Relaxed structures: CdZn2SeTe2

In CdZn2SeTe2, one Se atom in 4 was replaced by Cl or As. All runs used one cell of 24 atoms, in which the atoms and the lattice relaxed.

CdZn2SeTe2 (C222), relaxed in r2SCAN+SOC:
{"group": "C222", "cell": {"a": 4.246, "b": 7.433, "c": 9.818}, "sites": [["Cd", "2c", 0, 0.5, 0.5], ["Se", "2b", 0, 0.5, 0], ["Te", "4k", 0.25, 0.25, 0.6892], ["Zn", "4k", 0.25, 0.25, 0.1455]]}

Cl substituting for Se in CdZn2SeTe2 (C222), 1 in 4, relaxed in r2SCAN:
24
Lattice="8.4414 0 -0.1361 -4.2207 -7.5816 0.068 -4.0652 0 -9.9367" pbc="T T T"
Se -4.034 -3.777 -9.908
Zn -3.043 -5.718 -8.571
Zn 3.351 -1.782 -8.634
Zn -1.058 -2.171 -8.476
Zn 1.176 -4.659 -8.009
Te 1.162 -1.956 -6.977
Te -5.166 -5.864 -6.923
Te -1.011 -5.703 -6.817
Te -3.102 -2.059 -6.776
Cd 6.29 -0.049 -5.165
Cd 0.075 -3.755 -5.005
Cd 2.302 -0.049 -4.982
Cd -4.146 -4.067 -4.937
Te 1.161 -5.703 -3.194
Te 3.253 -2.059 -3.235
Te -3.125 -5.864 -2.952
Te -1.012 -1.956 -3.034
Zn -1.026 -4.659 -2.001
Zn 1.209 -2.171 -1.535
Zn 5.241 -1.782 -1.513
Zn 3.193 -5.718 -1.44
Se 4.184 -3.777 -0.103
Se 2.108 -7.577 -0.037
Cl 2.108 -0.558 -0.037

Cl substituting for Se in CdZn2SeTe2 (C222), 1 in 4, relaxed in PBEsol:
24
Lattice="8.3737 0 -0.1202 -4.1868 -7.4916 0.0601 -4.049 0 -9.7961" pbc="T T T"
Se -4.031 -3.729 -9.759
Zn 3.308 -1.776 -8.501
Zn -3.016 -5.643 -8.447
Zn -1.074 -2.144 -8.365
Zn 1.211 -4.549 -7.87
Te 1.132 -1.889 -6.87
Te -5.127 -5.842 -6.83
Te -0.982 -5.633 -6.73
Te -3.095 -2.077 -6.669
Cd 6.158 -0.051 -5.078
Cd -4.121 -4.077 -4.871
Cd 0.066 -3.693 -4.931
Cd 2.348 -0.051 -4.904
Te 3.227 -2.077 -3.193
Te 1.114 -5.633 -3.133
Te -0.999 -1.889 -2.992
Te -3.114 -5.842 -2.912
Zn -1.078 -4.549 -1.993
Zn 1.206 -2.144 -1.497
Zn 5.198 -1.776 -1.482
Zn 3.149 -5.643 -1.415
Se 4.163 -3.729 -0.103
Se 2.091 -7.488 -0.033
Cl 2.091 -0.52 -0.033

Cl substituting for Se in CdZn2SeTe2 (C222), 1 in 4, relaxed in HSE06:
24
Lattice="8.4952 0 -0.1288 -4.2476 -7.6191 0.0644 -4.0994 0 -9.9206" pbc="T T T"
Se -4.058 -3.795 -9.888
Zn 3.369 -1.796 -8.612
Zn -3.056 -5.74 -8.547
Zn -1.09 -2.206 -8.447
Zn 1.185 -4.696 -8.003
Te 1.153 -1.969 -6.951
Te -5.196 -5.871 -6.893
Te -1.021 -5.733 -6.786
Te -3.133 -2.05 -6.742
Cd 6.379 -0.045 -5.146
Cd 0.071 -3.776 -4.996
Cd 2.259 -0.045 -4.974
Cd -4.176 -4.062 -4.931
Te 1.164 -5.733 -3.205
Te 3.276 -2.05 -3.249
Te -3.157 -5.871 -2.969
Te -1.01 -1.969 -3.04
Zn -1.042 -4.696 -1.988
Zn 1.233 -2.206 -1.544
Zn 5.269 -1.796 -1.508
Zn 3.198 -5.74 -1.444
Se 4.2 -3.795 -0.103
Se 6.369 0 -0.1
Cl 2.121 -0.586 -0.035

As substituting for Se in CdZn2SeTe2 (C222), 1 in 4, relaxed in r2SCAN:
{"group": "F222", "cell": {"a": 8.508, "b": 14.881, "c": 19.489}, "sites": [["As", "4b", 0, 0, 0.5], ["Cd", "4c", 0.25, 0.25, 0.25], ["Cd", "4d", 0.25, 0.25, 0.75], ["Cd", "8g", 0, 0, 0.2495], ["Se", "4a", 0, 0, 0], ["Se", "8h", 0.25, 0.25, 0.0003], ["Te", "16k", 0.123, 0.1247, 0.6547], ["Te", "16k", 0.1247, 0.1255, 0.155], ["Zn", "16k", 0.1264, 0.1256, 0.9276], ["Zn", "16k", 0.1303, 0.1187, 0.4312]]}

As substituting for Se in CdZn2SeTe2 (C222), 1 in 4, relaxed in PBEsol:
{"group": "F222", "cell": {"a": 8.447, "b": 14.763, "c": 19.168}, "sites": [["As", "4b", 0, 0, 0.5], ["Cd", "4c", 0.25, 0.25, 0.25], ["Cd", "4d", 0.25, 0.25, 0.75], ["Cd", "8g", 0, 0, 0.2499], ["Se", "4a", 0, 0, 0], ["Se", "8h", 0.25, 0.25, 0.0009], ["Te", "16k", 0.1223, 0.125, 0.6543], ["Te", "16k", 0.124, 0.1254, 0.1549], ["Zn", "16k", 0.1271, 0.1253, 0.9282], ["Zn", "16k", 0.1308, 0.1188, 0.4311]]}

As substituting for Se in CdZn2SeTe2 (C222), 1 in 4, relaxed in r2SCAN+SOC:
{"group": "F222", "cell": {"a": 8.5, "b": 14.844, "c": 19.557}, "sites": [["As", "4b", 0, 0, 0.5], ["Cd", "4c", 0.25, 0.25, 0.25], ["Cd", "4d", 0.25, 0.25, 0.75], ["Cd", "8g", 0, 0, 0.2497], ["Se", "4a", 0, 0, 0], ["Se", "8h", 0.25, 0.25, 0.0005], ["Te", "16k", 0.123, 0.1251, 0.6549], ["Te", "16k", 0.1248, 0.1253, 0.1549], ["Zn", "16k", 0.1266, 0.1258, 0.9279], ["Zn", "16k", 0.1301, 0.1181, 0.4313]]}

As substituting for Se in CdZn2SeTe2 (C222), 1 in 4, relaxed in HSE06:
{"group": "F222", "cell": {"a": 8.567, "b": 14.864, "c": 19.498}, "sites": [["As", "4a", 0, 0, 0], ["Cd", "4c", 0.25, 0.25, 0.25], ["Cd", "4d", 0.25, 0.25, 0.75], ["Cd", "8g", 0, 0, 0.2506], ["Se", "4b", 0, 0, 0.5], ["Se", "8h", 0.25, 0.25, 0.5001], ["Te", "16k", 0.1235, 0.1243, 0.1551], ["Te", "16k", 0.1247, 0.1254, 0.6554], ["Zn", "16k", 0.1262, 0.1256, 0.4272], ["Zn", "16k", 0.1305, 0.1192, 0.9307]]}
